Computed properties of IrPt2Pd (P4/mmm)

IrPt2Pd was built from CoPt2Pd (P4/mmm) by replacing Co by Ir.

Method
Structure relaxed by r2SCAN in our DFT code. Relaxed separately: the hybrid HSE06 (our DFT code), PBEsol (our DFT code) and the machine-learned potential PET-OMat-S.

Computing times, on virtual CPUs of a shared AMD EPYC server
Method | k-points | One run
r2SCAN (our DFT code) | 14×14×5 | 39 s on 1 CPU
r2SCAN (VASP) | 14×14×5 | not given
PBEsol (our DFT code) | 14×14×5 | 26 s on 1 CPU
r2SCAN+SOC (VASP) | 14×14×5 | not given
r2SCAN+rVV10 (our DFT code) | 14×14×5 | 31 s on 1 CPU
r2SCAN-L (VASP) | 14×14×5 | not given
HSE06 (our DFT code) | 11×11×4 | 34 s on 4 CPUs
PET-OMat-S | n/a | under 1 s on 1 CPU
PBEsol+DMFT (w2dynamics) | 22×22×8 | not given
One run is the wall time to compute the 4-atom cell from scratch, at fixed geometry with those k-points, plus any analysis of its bands, orbitals and charges, which differs between methods. DMFT's k-points and times are for primitive cells, which can have fewer atoms, and one run covers its bands and all the iterations of its loop.

The Fermi velocity is from interpolated bands, which at times puts it 10 to 20% too low. HSE06 tends to make a metal's bands too wide and its moments too large, so a GGA is often nearer to measurement. The density of states is a broadened average over interpolated bands, and can be 20% or more from the value at the Fermi level itself.

Structure
The crystal is tetragonal, P4/mmm (No. 123), with a = 2.774 Å, c = 7.752 Å. Its sites are Ir 1a (0, 0, 0); Pd 1b (0, 0, 1/2); Pt 2h (1/2, 1/2, 0.242).

Properties
Property | r2SCAN | HSE06 | PBEsol | PET-OMat-S
Formation energy (eV/atom) | 0.034 | 0.034 | 0.030 | 0.018
Volume per atom (Å³) | 14.92 | 14.77 | 14.66 | 15.23
Bulk modulus (GPa) | n/a | 264 | 282 | 230
Density of states at E_F (states/eV per atom) | 1.61 | 1.06 | 1.70 | n/a
Shear modulus (GPa) | n/a | 82 | 94 | 74
Debye temperature from elasticity (K) | n/a | 282 | 301 | 269
Highest phonon at Γ (cm⁻¹) | 197 | 206 | 204 | 189
Mean Fermi velocity (10⁵ m/s) | 3.1 | 4.0 | 3.0 | n/a

It has no band gap in r2SCAN, and the states at the Fermi level are mainly Pt d and Ir d. It has none in HSE06 either. Dynamical mean-field theory (PBEsol+DMFT in w2dynamics; U = 5.1 eV and J = 0.7 eV on Pd d) describes the paramagnet at 600 K. Such results depend on U and J. The paramagnet is a Fermi liquid. It has a mass enhancement of 1.0 and no large unscreened d moment.

Stability
At 0 K, r2SCAN finds no imaginary vibration at the zone centre. In r2SCAN it is unstable against its elements.